Relaxed structures from a DFT study of S on N's site in Si3N4 (P63/m); 2c (on the threefold axis) N site

They can include metastable forms, forms that only their symmetry keeps from distorting, and reference structures, such as a clean host or a free molecule. Many lattices were held, and may come from another functional.

A supercell with the defect (47 N, 1 S and 36 Si atoms, charge +1), relaxed in r2SCAN:
84
Lattice="3.8027 -6.5864 5.8111 -7.6053 0 5.8111 -3.8027 -6.5864 -5.8111" pbc="T T T"
N -2.786 -8.774 -2.167
N -6.234 -6.404 -2.164
N -2.407 -4.556 -2.206
N -1.022 -11.123 -0.753
N -1.518 -6.726 -0.752
Si -3.638 -9.277 -0.744
N -5.203 -8.567 -0.732
N -8.993 -6.808 -0.732
Si -6.211 -5.453 -0.722
Si -1.599 -4.994 -0.741
N -4.811 -4.427 -0.734
N -1.366 -1.952 -0.734
Si -0.224 -10.864 0.726
N -7.606 -8.781 0.737
S 0 -8.781 0.737
N -2.89 -8.739 0.724
Si -6.018 -8.113 0.731
Si -8.978 -7.74 0.731
Si -1.692 -7.547 0.727
N -6.181 -6.391 0.732
N -2.424 -4.573 0.724
Si -4.023 -3.904 0.722
N -3.803 -2.195 0.713
Si -2.213 -1.531 0.722
Si -2.476 -12.063 2.195
Si -5.414 -11.661 2.178
N -1.019 -11.126 2.205
N -3.821 -10.989 2.178
Si -3.629 -9.281 2.194
N -5.197 -8.563 2.197
N -8.999 -6.805 2.197
N -1.522 -6.727 2.205
Si -6.208 -5.443 2.178
Si 1.381 -5.389 2.194
Si -9.161 -5.087 2.194
Si -1.605 -4.997 2.195
N -7.586 -4.399 2.178
N -4.815 -4.417 2.177
N -0.002 -4.369 2.178
Si -7.328 -2.697 2.195
Si 0.212 -2.653 2.178
N -1.373 -1.961 2.177
N -6.219 -11.198 3.644
Si -7.807 -10.505 3.644
Si -0.214 -10.504 3.625
N -2.743 -8.81 3.605
N -0.001 -8.781 3.62
Si -6.012 -8.093 3.644
Si 1.598 -8.105 3.625
Si -8.998 -7.745 3.644
Si -1.385 -7.735 3.625
N -6.206 -6.373 3.644
N 1.346 -6.392 3.605
N -2.43 -4.571 3.647
Si -4.019 -3.896 3.628
N -6.548 -2.195 3.647
N -3.803 -2.195 3.607
Si -2.222 -1.531 3.628
Si -5.168 -1.158 3.629
N -7.606 -8.781 3.672
Si -5.358 -11.684 5.067
N -3.784 -10.99 5.086
Si -3.527 -9.29 5.07
N -5.067 -8.495 5.059
N -1.43 -6.792 5.078
Si 1.322 -5.473 5.07
Si -6.216 -5.384 5.067
Si -1.618 -5.067 5.089
N -7.604 -4.368 5.086
N -4.818 -4.383 5.079
N -0.021 -4.4 5.086
Si -7.383 -2.651 5.089
N -6.197 -11.305 6.534
N -2.75 -8.787 6.536
Si -5.691 -7.934 6.538
Si -1.371 -7.736 6.533
N 1.37 -6.398 6.535
N -6.125 -6.3 6.534
N -2.445 -4.623 6.543
Si -4.018 -3.904 6.542
N -6.585 -2.157 6.544
N -5.066 -8.491 8.016
N -1.419 -6.794 7.988
N -4.818 -4.39 8.008

A supercell with the defect (119 N, 1 S and 90 Si atoms, charge +1), relaxed in r2SCAN:
210
Lattice="0 -13.1728 0 -11.408 -6.5864 0 0 0 -14.5277" pbc="T T T"
N -9.998 -17.895 -13.802
N -6.559 -15.371 -13.802
Si -9.494 -14.52 -13.802
Si -5.174 -14.326 -13.802
N -2.427 -12.98 -13.802
N -9.924 -12.884 -13.802
N -6.247 -11.216 -13.802
Si -0.222 -10.864 -13.802
Si -7.819 -10.49 -13.802
N -7.605 -8.782 -13.802
S 0 -8.782 -13.801
N -10.392 -8.742 -13.802
N -2.893 -8.739 -13.802
Si -6.019 -8.112 -13.802
Si -8.978 -7.743 -13.802
Si -1.692 -7.548 -13.802
N -6.177 -6.388 -13.802
N -2.423 -4.581 -13.802
Si -4.02 -3.905 -13.802
N -3.803 -2.195 -13.802
Si -2.214 -1.529 -13.802
Si -9.159 -18.27 -12.327
Si -7.33 -15.872 -12.329
N -8.874 -15.08 -12.32
N -5.221 -13.384 -12.346
Si -2.475 -12.061 -12.329
Si -10.019 -11.97 -12.327
Si -5.418 -11.664 -12.345
N -1.017 -11.12 -12.32
N -8.62 -10.968 -12.336
N -3.822 -10.989 -12.349
Si -3.638 -9.278 -12.327
Si -11.195 -9.236 -12.346
N -5.205 -8.567 -12.337
N -8.991 -6.81 -12.336
N -1.517 -6.732 -12.32
Si -6.204 -5.446 -12.346
Si -1.602 -4.998 -12.329
N -7.586 -4.402 -12.349
N -4.812 -4.416 -12.346
N 0 -4.369 -12.349
N -1.375 -1.959 -12.346
N -10.016 -17.78 -10.902
N -6.548 -15.375 -10.876
Si -9.807 -14.679 -10.892
Si -5.173 -14.325 -10.885
N -10.015 -12.957 -10.902
N -2.435 -12.987 -10.876
N -6.235 -11.208 -10.891
Si -7.811 -10.492 -10.881
Si -0.204 -10.513 -10.891
N -10.391 -8.755 -10.891
N -7.605 -8.782 -10.873
N -2.784 -8.782 -10.902
N 0 -8.782 -10.912
Si -6.021 -8.105 -10.881
Si -8.983 -7.748 -10.881
Si -1.397 -7.74 -10.891
N -6.189 -6.382 -10.891
N -2.424 -4.57 -10.876
Si -4.021 -3.904 -10.885
N -3.803 -2.195 -10.898
Si -2.214 -1.531 -10.885
Si -9.193 -18.239 -9.436
Si -7.388 -15.85 -9.435
N -8.974 -15.136 -9.446
N -5.215 -13.377 -9.438
Si -10.03 -12.014 -9.436
Si -2.427 -12.023 -9.435
Si -5.396 -11.655 -9.437
N -8.626 -11 -9.439
N -3.804 -10.979 -9.442
N -1.016 -11.006 -9.446
Si -11.198 -9.259 -9.437
Si -3.594 -9.265 -9.436
N -5.174 -8.556 -9.439
N -9.016 -6.789 -9.439
N -1.418 -6.79 -9.446
Si -6.222 -5.432 -9.437
Si -1.593 -5.059 -9.435
N -7.604 -4.391 -9.442
N -4.821 -4.415 -9.438
N 0 -4.389 -9.442
N -1.372 -1.968 -9.438
N -10.033 -17.785 -7.991
N -6.587 -15.348 -7.986
Si -9.816 -14.692 -7.99
Si -5.184 -14.328 -7.987
N -10.002 -12.969 -7.991
N -2.393 -12.968 -7.986
N -6.231 -11.201 -7.989
Si -7.816 -10.498 -7.986
Si -0.211 -10.499 -7.99
N -10.387 -8.762 -7.989
N -7.605 -8.782 -7.987
N -2.78 -8.764 -7.991
N 0 -8.782 -7.998
Si -6.013 -8.106 -7.986
Si -8.986 -7.741 -7.986
Si -1.381 -7.741 -7.99
N -6.197 -6.382 -7.989
N -2.429 -4.617 -7.986
Si -4.013 -3.912 -7.986
N -3.803 -2.195 -7.991
Si -2.211 -1.519 -7.987
Si -9.197 -18.239 -6.538
Si -7.396 -15.848 -6.538
N -8.982 -15.144 -6.538
N -5.211 -13.377 -6.538
Si -10.028 -12.018 -6.538
Si -2.421 -12.016 -6.538
Si -5.394 -11.653 -6.538
N -8.625 -11.001 -6.538
N -3.802 -10.977 -6.538
N -1.019 -10.995 -6.538
Si -11.197 -9.262 -6.538
Si -3.591 -9.261 -6.538
N -5.174 -8.556 -6.538
N -9.017 -6.789 -6.538
N -1.408 -6.793 -6.538
Si -6.225 -5.431 -6.538
Si -1.591 -5.068 -6.538
N -7.606 -4.391 -6.538
N -4.823 -4.411 -6.538
N 0 -4.392 -6.538
N -1.374 -1.971 -6.538
N -10.033 -17.785 -5.085
N -6.587 -15.348 -5.09
Si -9.816 -14.692 -5.086
Si -5.184 -14.328 -5.089
N -10.002 -12.969 -5.085
N -2.393 -12.968 -5.09
N -6.231 -11.201 -5.087
Si -7.816 -10.498 -5.089
Si -0.211 -10.499 -5.086
N -10.387 -8.762 -5.087
N -7.605 -8.782 -5.088
N -2.78 -8.764 -5.085
N 0 -8.782 -5.077
Si -6.013 -8.106 -5.089
Si -8.986 -7.741 -5.089
Si -1.381 -7.741 -5.086
N -6.197 -6.382 -5.087
N -2.429 -4.617 -5.09
Si -4.013 -3.912 -5.089
N -3.803 -2.195 -5.084
Si -2.211 -1.519 -5.089
Si -9.193 -18.239 -3.64
Si -7.388 -15.85 -3.641
N -8.974 -15.136 -3.629
N -5.215 -13.377 -3.638
Si -10.03 -12.014 -3.64
Si -2.427 -12.023 -3.64
Si -5.396 -11.655 -3.638
N -8.626 -11 -3.637
N -3.804 -10.979 -3.633
N -1.016 -11.006 -3.629
Si -11.198 -9.259 -3.638
Si -3.594 -9.265 -3.64
N -5.174 -8.556 -3.637
N -9.016 -6.789 -3.637
N -1.418 -6.79 -3.629
Si -6.222 -5.432 -3.638
Si -1.593 -5.059 -3.64
N -7.604 -4.391 -3.633
N -4.821 -4.415 -3.638
N 0 -4.389 -3.633
N -1.372 -1.968 -3.638
N -10.016 -17.78 -2.173
N -6.548 -15.375 -2.199
Si -9.807 -14.679 -2.184
Si -5.173 -14.325 -2.191
N -10.016 -12.957 -2.173
N -2.436 -12.987 -2.199
N -6.235 -11.208 -2.185
Si -7.811 -10.492 -2.195
Si -0.204 -10.513 -2.184
N -10.391 -8.755 -2.185
N -7.605 -8.782 -2.202
N -2.784 -8.782 -2.173
N 0 -8.782 -2.163
Si -6.021 -8.105 -2.195
Si -8.983 -7.748 -2.195
Si -1.397 -7.74 -2.184
N -6.189 -6.382 -2.185
N -2.424 -4.57 -2.199
Si -4.021 -3.904 -2.191
N -3.803 -2.195 -2.178
Si -2.214 -1.531 -2.191
N -8.874 -15.08 -0.756
N -1.017 -11.12 -0.755
N -1.517 -6.732 -0.756
Si -9.159 -18.27 -0.749
Si -7.33 -15.872 -0.747
N -5.221 -13.384 -0.729
Si -2.475 -12.061 -0.747
Si -10.019 -11.97 -0.749
Si -5.418 -11.664 -0.73
N -8.62 -10.968 -0.739
N -3.822 -10.989 -0.726
Si -3.638 -9.278 -0.749
Si -11.195 -9.236 -0.73
N -5.205 -8.567 -0.739
N -8.992 -6.81 -0.739
Si -6.204 -5.446 -0.73
Si -1.602 -4.998 -0.747
N -7.586 -4.402 -0.726
N -4.812 -4.416 -0.729
N 0 -4.369 -0.726
N -1.375 -1.959 -0.729

A supercell with the defect (47 N, 1 S and 36 Si atoms, charge +1), relaxed in HSE06:
84
Lattice="3.7991 -6.5802 5.8041 -7.5982 0 5.8041 -3.7991 -6.5802 -5.8041" pbc="T T T"
N -2.782 -8.765 -2.165
N -6.228 -6.401 -2.163
N -2.407 -4.551 -2.205
N -1.022 -11.113 -0.753
N -1.515 -6.719 -0.752
Si -3.632 -9.269 -0.744
N -5.197 -8.561 -0.732
N -8.983 -6.801 -0.732
Si -6.207 -5.45 -0.723
Si -1.598 -4.988 -0.742
N -4.809 -4.423 -0.734
N -1.363 -1.953 -0.734
Si -0.226 -10.855 0.724
N -7.598 -8.774 0.735
S 0 -8.774 0.736
N -2.887 -8.729 0.722
Si -6.012 -8.108 0.729
Si -8.967 -7.733 0.729
Si -1.689 -7.538 0.725
N -6.175 -6.387 0.73
N -2.423 -4.57 0.722
Si -4.022 -3.901 0.72
N -3.799 -2.193 0.711
Si -2.21 -1.533 0.72
Si -2.475 -12.054 2.191
Si -5.408 -11.648 2.175
N -1.02 -11.116 2.201
N -3.817 -10.979 2.174
Si -3.623 -9.273 2.191
N -5.192 -8.556 2.194
N -8.99 -6.798 2.194
N -1.519 -6.719 2.201
Si -6.204 -5.44 2.175
Si 1.379 -5.386 2.19
Si -9.153 -5.082 2.19
Si -1.604 -4.99 2.191
N -7.579 -4.396 2.174
N -4.813 -4.413 2.173
N -0.002 -4.366 2.174
Si -7.319 -2.696 2.191
Si 0.215 -2.652 2.175
N -1.37 -1.962 2.173
N -6.215 -11.187 3.639
Si -7.801 -10.495 3.639
Si -0.216 -10.493 3.618
N -2.738 -8.8 3.599
N 0 -8.774 3.613
Si -6.006 -8.088 3.639
Si 1.597 -8.101 3.619
Si -8.988 -7.737 3.639
Si -1.381 -7.727 3.619
N -6.2 -6.369 3.639
N 1.346 -6.389 3.599
N -2.429 -4.566 3.641
Si -4.017 -3.892 3.623
N -6.539 -2.193 3.642
N -3.799 -2.194 3.601
Si -2.219 -1.533 3.623
Si -5.161 -1.155 3.623
N -7.598 -8.774 3.669
Si -5.353 -11.672 5.06
N -3.781 -10.98 5.079
Si -3.521 -9.282 5.063
N -5.061 -8.489 5.052
N -1.426 -6.784 5.07
Si 1.32 -5.47 5.062
Si -6.211 -5.38 5.06
Si -1.616 -5.06 5.081
N -7.597 -4.364 5.079
N -4.815 -4.379 5.072
N -0.02 -4.396 5.079
Si -7.373 -2.65 5.082
N -6.193 -11.296 6.525
N -2.746 -8.777 6.526
Si -5.683 -7.929 6.528
Si -1.367 -7.728 6.524
N 1.37 -6.394 6.526
N -6.116 -6.296 6.525
N -2.444 -4.619 6.534
Si -4.016 -3.9 6.533
N -6.577 -2.155 6.535
N -5.06 -8.486 8.005
N -1.415 -6.786 7.977
N -4.814 -4.386 7.998

A supercell with the defect (47 N, 1 S and 36 Si atoms, charge +1), relaxed in PBEsol:
84
Lattice="3.8129 -6.6042 5.8211 -7.6259 0 5.8211 -3.8129 -6.6042 -5.8211" pbc="T T T"
N -2.78 -8.797 -2.171
N -6.256 -6.435 -2.169
N -2.422 -4.555 -2.212
N -1.037 -11.157 -0.758
N -1.518 -6.732 -0.757
Si -3.634 -9.305 -0.747
N -5.209 -8.599 -0.734
N -9.013 -6.816 -0.734
Si -6.236 -5.479 -0.725
Si -1.608 -4.994 -0.744
N -4.837 -4.442 -0.736
N -1.361 -1.968 -0.736
Si -0.238 -10.893 0.726
N -7.626 -8.806 0.737
N -2.886 -8.761 0.723
S 0 -8.806 0.74
Si -6.029 -8.148 0.731
Si -8.993 -7.751 0.732
Si -1.689 -7.556 0.726
N -6.202 -6.42 0.733
N -2.439 -4.579 0.724
Si -4.048 -3.913 0.722
N -3.813 -2.201 0.714
Si -2.213 -1.549 0.722
Si -2.492 -12.107 2.198
Si -5.432 -11.68 2.181
N -1.034 -11.16 2.209
N -3.831 -11.019 2.18
Si -3.625 -9.308 2.197
N -5.204 -8.595 2.2
N -9.02 -6.813 2.2
N -1.522 -6.733 2.21
Si -6.234 -5.469 2.181
Si 1.378 -5.415 2.197
Si -9.191 -5.09 2.197
Si -1.613 -4.996 2.198
N -7.607 -4.412 2.18
N -4.841 -4.432 2.179
N -0.001 -4.382 2.18
Si -7.333 -2.709 2.198
Si 0.227 -2.664 2.181
N -1.368 -1.977 2.18
N -6.243 -11.217 3.65
Si -7.84 -10.531 3.65
Si -0.229 -10.529 3.629
N -2.734 -8.833 3.609
N 0 -8.806 3.627
Si -6.025 -8.129 3.65
Si 1.607 -8.143 3.629
Si -1.377 -7.746 3.629
N -6.228 -6.402 3.649
N 1.343 -6.424 3.609
Si -4.043 -3.905 3.633
N -3.813 -2.201 3.61
Si -2.223 -1.549 3.633
Si -5.173 -1.15 3.633
N -7.626 -8.806 3.679
Si -9.013 -7.757 3.65
N -2.444 -4.573 3.653
N -6.551 -2.2 3.653
Si -5.377 -11.703 5.074
N -3.794 -11.02 5.094
Si -3.521 -9.319 5.077
N -5.072 -8.528 5.064
N -1.428 -6.799 5.085
Si 1.316 -5.5 5.077
Si -6.241 -5.409 5.074
Si -1.626 -5.068 5.097
N -7.624 -4.38 5.094
N -4.842 -4.398 5.087
N -0.021 -4.413 5.094
Si -7.389 -2.661 5.097
N -6.221 -11.327 6.544
N -2.746 -8.807 6.546
Si -5.699 -7.968 6.547
Si -1.365 -7.746 6.544
N 1.372 -6.427 6.546
N -6.145 -6.329 6.544
N -2.459 -4.627 6.554
Si -4.042 -3.913 6.553
N -6.591 -2.161 6.554
N -5.071 -8.524 8.031
N -1.417 -6.8 8.001
N -4.841 -4.405 8.021
